Relaxed structures: Tl6VNbO8

Biaxial strain was applied to Tl6VNbO8 in the (001) plane. Positive strain is tensile. Indices refer to the conventional cell of the ordered crystal (Amm2). The atoms and the rest of the lattice relaxed, so that the only stress is the imposed one.

Tl6VNbO8 (Amm2), -1.6% biaxial strain in the (001) plane, relaxed in PBE (Quantum ESPRESSO):
{"group": "Amm2", "cell": {"a": 10.948, "b": 8.309, "c": 7.603}, "sites": [["Nb", "2b", 0.5, 0, 0.3397], ["O", "4c", 0.1313, 0, 0.9557], ["O", "4c", 0.3608, 0, 0.1928], ["O", "4d", 0, 0.1682, 0.2189], ["O", "4e", 0.5, 0.1819, 0.4784], ["Tl", "2a", 0, 0, 0.6538], ["Tl", "2b", 0.5, 0, 0.8664], ["Tl", "8f", 0.245, 0.2398, 0.0893], ["V", "2a", 0, 0, 0.0912]]}

Tl6VNbO8 (Amm2), -0.8% biaxial strain in the (001) plane, relaxed in PBE (Quantum ESPRESSO):
{"group": "Amm2", "cell": {"a": 11.037, "b": 8.376, "c": 7.509}, "sites": [["Nb", "2b", 0.5, 0, 0.34], ["O", "4c", 0.1305, 0, 0.9551], ["O", "4c", 0.3614, 0, 0.1913], ["O", "4d", 0, 0.1671, 0.2212], ["O", "4e", 0.5, 0.18, 0.4807], ["Tl", "2a", 0, 0, 0.6483], ["Tl", "2b", 0.5, 0, 0.8628], ["Tl", "8f", 0.2442, 0.237, 0.09], ["V", "2a", 0, 0, 0.092]]}

Tl6VNbO8 (Amm2), +0.8% biaxial strain in the (001) plane, relaxed in PBE (Quantum ESPRESSO):
{"group": "Amm2", "cell": {"a": 11.215, "b": 8.511, "c": 7.352}, "sites": [["Nb", "2b", 0.5, 0, 0.3388], ["O", "4c", 0.1287, 0, 0.9557], ["O", "4c", 0.3625, 0, 0.1877], ["O", "4d", 0, 0.1645, 0.2268], ["O", "4e", 0.5, 0.176, 0.4836], ["Tl", "2a", 0, 0, 0.6399], ["Tl", "2b", 0.5, 0, 0.853], ["Tl", "8f", 0.2429, 0.2311, 0.0914], ["V", "2a", 0, 0, 0.095]]}

Tl6VNbO8 (Amm2), +1.6% biaxial strain in the (001) plane, relaxed in PBE (Quantum ESPRESSO):
{"group": "Amm2", "cell": {"a": 11.304, "b": 8.579, "c": 7.297}, "sites": [["Nb", "2b", 0.5, 0, 0.3368], ["O", "4c", 0.1279, 0, 0.9574], ["O", "4c", 0.3631, 0, 0.185], ["O", "4d", 0, 0.1632, 0.2304], ["O", "4e", 0.5, 0.174, 0.4834], ["Tl", "2a", 0, 0, 0.6388], ["Tl", "2b", 0.5, 0, 0.8468], ["Tl", "8f", 0.2424, 0.2282, 0.0919], ["V", "2a", 0, 0, 0.0976]]}

Tl6VNbO8 (Amm2), +1.6% biaxial strain in the (001) plane, other dimensions held, relaxed in PBE (Quantum ESPRESSO):
{"group": "Amm2", "cell": {"a": 11.304, "b": 8.579, "c": 7.428}, "sites": [["Nb", "2b", 0.5, 0, 0.3339], ["O", "4c", 0.1278, 0, 0.9602], ["O", "4c", 0.3639, 0, 0.1827], ["O", "4d", 0, 0.1635, 0.2282], ["O", "4e", 0.5, 0.1749, 0.4763], ["Tl", "2a", 0, 0, 0.6506], ["Tl", "2b", 0.5, 0, 0.8534], ["Tl", "8f", 0.2428, 0.2285, 0.0922], ["V", "2a", 0, 0, 0.0986]]}
